Relaxed structures: NbAlN2

In NbAlN2 at 12 GPa, every N atom was replaced by P or As. Each began in the structure of NbAlN2, and the atoms and the lattice relaxed at 12 GPa within its symmetry.

NbAlN2 (P3m1), at 12 GPa, relaxed in PBEsol (GPAW):
{"group": "P3m1", "cell": {"a": 3.069, "c": 5.512}, "sites": [["Al", "1c", "2/3", "1/3", 0.5022], ["N", "1b", "1/3", "2/3", 0.3999], ["N", "1c", "2/3", "1/3", 0.843], ["Nb", "1b", "1/3", "2/3", 0.0249]]}

NbAlP2 (P3m1), at 12 GPa, relaxed in PBEsol (GPAW):
{"group": "P3m1", "cell": {"a": 3.115, "c": 7.768}, "sites": [["Al", "1c", "2/3", "1/3", 0.5426], ["Nb", "1b", "1/3", "2/3", 0.0404], ["P", "1b", "1/3", "2/3", 0.3518], ["P", "1c", "2/3", "1/3", 0.8352]]}

NbAlAs2 (P3m1), at 12 GPa, relaxed in PBEsol (GPAW):
{"group": "P3m1", "cell": {"a": 3.134, "c": 8.243}, "sites": [["Al", "1c", "2/3", "1/3", 0.5479], ["As", "1b", "1/3", "2/3", 0.3448], ["As", "1c", "2/3", "1/3", 0.8344], ["Nb", "1b", "1/3", "2/3", 0.0429]]}
